Relaxed structures: K2CuPbN6O12

One point defect at a time was put into K2CuPbN6O12: N vacancy; O vacancy; Cu interstitial. The perfect cell has 44 atoms. Its lattice was held, and the atoms relaxed.

A neutral N vacancy in K2CuPbN6O12 (Fmmm), 44-atom cell, spin-polarized, relaxed in PBEsol:
43
Lattice="-5.3053 5.3062 0 -5.3053 -5.3062 0 0 0 10.6215" pbc="T T T"
O -5.305 -2.716 1.057
O -5.304 2.796 1.057
N -5.311 0.05 2.125
K -7.961 -2.624 2.504
O -1.077 0.001 2.534
O -9.553 0.013 2.567
K -2.644 -2.548 2.672
O -6.375 -0.005 2.777
O -4.24 0.032 2.763
N -0.02 -0.003 3.194
O -5.39 -2.54 4.234
O -5.309 2.52 4.232
N -5.408 -3.188 5.3
O -7.856 -1.075 5.3
O -2.759 -0.951 5.3
Pb -5.361 -0.054 5.3
N -8.517 -0.014 5.3
O -2.054 0.135 5.3
O -7.878 1.056 5.3
N -5.376 3.161 5.3
Cu -5.31 5.278 5.3
O -5.39 -2.54 6.367
O -5.309 2.52 6.369
N -0.02 -0.003 7.407
O -6.375 -0.005 7.824
O -4.24 0.032 7.838
K -2.644 -2.548 7.929
O -9.553 0.013 8.034
K -7.961 -2.624 8.097
O -1.077 0.001 8.066
N -5.311 0.05 8.476
O -5.305 -2.716 9.544
O -5.304 2.796 9.544
Pb -5.303 -5.271 10.611
N -5.296 -2.072 10.611
O -8.066 -1.034 10.611
O -2.549 -1.027 10.611
N -7.421 0.036 10.611
Cu -5.315 0.031 10.611
N -3.195 0.036 10.611
O -8.063 1.1 10.611
O -2.553 1.107 10.611
N -5.306 2.152 10.611

A neutral N vacancy in K2CuPbN6O12 (Fmmm), 44-atom cell, spin-polarized, relaxed in r2SCAN:
43
Lattice="-5.2416 5.2234 0 -5.2416 -5.2234 0 0 0 10.9871" pbc="T T T"
O -5.245 -2.622 1.057
O -5.241 2.701 1.056
N -5.247 0.041 2.301
O -9.422 0.03 2.537
O -1.067 0.018 2.5
K -7.87 -2.576 2.631
K -2.609 -2.56 2.776
O -4.179 0.019 2.945
O -6.308 0.002 2.966
N -0.015 0.015 3.175
O -5.325 -2.546 4.417
O -5.244 2.544 4.416
N -5.322 -3.188 5.483
O -7.786 -1.067 5.483
O -2.694 -1.009 5.483
N -8.446 -0.009 5.483
Pb -5.283 -0.042 5.483
Cu -0.037 -0.013 5.483
O -2.035 0.108 5.483
O -7.814 1.061 5.483
N -5.277 3.181 5.483
O -5.325 -2.546 6.549
O -5.244 2.544 6.55
N -0.015 0.015 7.791
O -6.308 0.002 8
O -4.179 0.019 8.02
K -2.609 -2.56 8.19
K -7.87 -2.576 8.335
O -9.422 0.03 8.429
O -1.067 0.018 8.465
N -5.247 0.041 8.665
O -5.245 -2.622 9.909
O -5.241 2.701 9.909
Pb -5.242 -5.185 10.976
N -5.241 -1.989 10.976
O -7.917 -1.032 10.976
O -2.569 -1.028 10.976
N -7.282 0.037 10.976
Cu -5.244 0.038 10.976
N -3.205 0.035 10.976
O -7.916 1.102 10.976
O -2.57 1.105 10.976
N -5.243 2.067 10.976

A neutral O vacancy in K2CuPbN6O12 (Fmmm), 44-atom cell, spin-polarized, relaxed in PBEsol:
43
Lattice="-5.3053 5.3062 0 -5.3053 -5.3062 0 0 0 10.6215" pbc="T T T"
O -8.023 -1.068 0.006
O -2.588 -1.068 0.006
O -5.305 -2.793 1.049
O -5.305 2.714 1.062
N -5.305 -0.137 2.148
O -9.542 0.011 2.512
O -1.069 0.011 2.512
K -2.579 -2.58 2.577
K -2.726 2.726 2.577
O -6.373 0.012 2.79
O -4.238 0.012 2.79
N -5.305 5.291 3.158
O -5.305 2.615 4.239
O -5.305 -2.705 4.469
Cu -5.305 -5.265 5.304
O -7.878 -0.998 5.277
O -2.733 -0.998 5.277
N -8.491 0.082 5.305
N -2.12 0.082 5.305
Pb -5.305 0.199 5.266
O -7.82 1.138 5.315
O -2.791 1.138 5.315
N -5.305 3.263 5.308
N -5.305 -3.367 5.462
O -5.305 2.599 6.365
N -5.305 5.215 7.489
O -6.373 -0.051 7.784
O -4.237 -0.051 7.784
K -7.851 2.674 8.041
K -2.759 2.674 8.041
O -9.543 -0.029 8.137
O -1.068 -0.029 8.137
N -5.305 -0.157 8.431
O -5.305 -2.803 9.538
O -5.305 2.717 9.548
Pb -5.305 -5.293 10.618
N -5.305 -2.15 10.602
N -7.386 0.003 10.605
Cu -5.305 0.013 10.6
N -3.225 0.003 10.605
O -8.035 1.067 10.595
O -2.576 1.067 10.595
N -5.305 2.072 10.616

A neutral O vacancy in K2CuPbN6O12 (Fmmm), 44-atom cell, spin-polarized, relaxed in r2SCAN:
43
Lattice="-5.2416 5.2234 0 -5.2416 -5.2234 0 0 0 10.9871" pbc="T T T"
Pb -5.242 -5.211 0.012
O -7.916 -1.07 0.001
O -2.567 -1.07 0.001
O -5.242 -2.667 1.066
O -5.242 2.661 1.052
N -5.242 0.008 2.3
O -9.419 -0.029 2.531
O -1.064 -0.029 2.531
K -7.868 -2.577 2.819
K -2.616 -2.577 2.819
O -6.306 0.044 2.955
O -4.178 0.044 2.955
N -5.242 5.134 3.187
O -5.242 -2.693 4.45
O -5.242 2.513 4.474
O -7.856 -1.021 5.447
O -2.627 -1.021 5.447
Cu -5.242 -5.155 5.524
N -5.242 -3.223 5.541
N -8.44 0.075 5.464
Pb -5.242 0.091 5.458
N -2.044 0.075 5.464
O -7.74 1.106 5.488
O -2.744 1.106 5.488
N -5.242 3.166 5.536
O -5.242 2.504 6.595
N -5.242 5.205 7.789
O -6.307 -0.074 8.015
O -4.176 -0.074 8.015
K -7.762 2.601 8.232
K -2.721 2.601 8.232
O -9.418 0.02 8.443
O -1.065 0.02 8.443
N -5.242 -0.052 8.669
O -5.242 -2.678 9.92
O -5.242 2.656 9.905
N -5.242 -2.038 10.983
N -7.281 -0.004 10.977
Cu -5.242 -0.006 10.977
N -3.202 -0.004 10.977
O -7.914 1.064 10.968
O -2.569 1.064 10.968
N -5.242 2.025 10.976

A neutral Cu interstitial in K2CuPbN6O12 (Fmmm), 44-atom cell, spin-polarized, relaxed in PBEsol:
{"group": "P-1", "cell": {"a": 7.503, "b": 7.503, "c": 10.622, "alpha": 90.0, "beta": 90.0, "gamma": 90.01}, "sites": [["Cu", "1d", 0.5, 0, 0], ["Cu", "2i", 0.274, 0.2306, 0.7416], ["K", "2i", 0.2133, 0.6934, 0.9962], ["K", "2i", 0.2403, 0.7541, 0.4942], ["N", "2i", 0.0636, 0.4202, 0.7482], ["N", "2i", 0.0739, 0.0358, 0.753], ["N", "2i", 0.2587, 0.2443, 0.5452], ["N", "2i", 0.2968, 0.2003, 0.9705], ["N", "2i", 0.4523, 0.0153, 0.7414], ["N", "2i", 0.4603, 0.4209, 0.7553], ["O", "2i", 0.0073, 0.4865, 0.8488], ["O", "2i", 0.0077, 0.4882, 0.6486], ["O", "2i", 0.0848, 0.9223, 0.259], ["O", "2i", 0.1113, 0.8731, 0.7567], ["O", "2i", 0.1451, 0.1561, 0.4855], ["O", "2i", 0.1492, 0.1516, 0.0166], ["O", "2i", 0.3454, 0.358, 0.4855], ["O", "2i", 0.364, 0.3414, 0.0178], ["O", "2i", 0.3773, 0.6155, 0.2536], ["O", "2i", 0.4161, 0.5801, 0.7582], ["O", "2i", 0.4351, 0.014, 0.1677], ["O", "2i", 0.4939, 0.0388, 0.3614], ["Pb", "2i", 0.2217, 0.2735, 0.2524]]}

A neutral Cu interstitial in K2CuPbN6O12 (Fmmm), 44-atom cell, spin-polarized, relaxed in r2SCAN:
{"group": "P-1", "cell": {"a": 7.4, "b": 7.4, "c": 10.987, "alpha": 90.0, "beta": 90.0, "gamma": 90.2}, "sites": [["Cu", "1h", 0.5, 0.5, 0.5], ["Cu", "2i", 0.274, 0.2641, 0.7626], ["K", "2i", 0.2084, 0.8047, 0.5], ["K", "2i", 0.2445, 0.7498, 0.0036], ["N", "2i", 0.0696, 0.074, 0.756], ["N", "2i", 0.0751, 0.4602, 0.7472], ["N", "2i", 0.2597, 0.2569, 0.9583], ["N", "2i", 0.2948, 0.3, 0.5239], ["N", "2i", 0.4605, 0.4713, 0.7577], ["N", "2i", 0.4627, 0.0714, 0.7461], ["O", "2i", 0.0111, 0.0048, 0.8516], ["O", "2i", 0.0112, 0.0119, 0.6581], ["O", "2i", 0.0862, 0.5806, 0.2397], ["O", "2i", 0.1152, 0.6246, 0.7436], ["O", "2i", 0.1437, 0.345, 0.0156], ["O", "2i", 0.1448, 0.347, 0.4794], ["O", "2i", 0.3493, 0.1445, 0.0173], ["O", "2i", 0.3626, 0.1566, 0.4798], ["O", "2i", 0.3728, 0.8898, 0.2466], ["O", "2i", 0.4192, 0.9095, 0.7456], ["O", "2i", 0.4373, 0.4896, 0.3332], ["O", "2i", 0.4822, 0.4731, 0.1439], ["Pb", "2i", 0.2222, 0.2313, 0.2446]]}
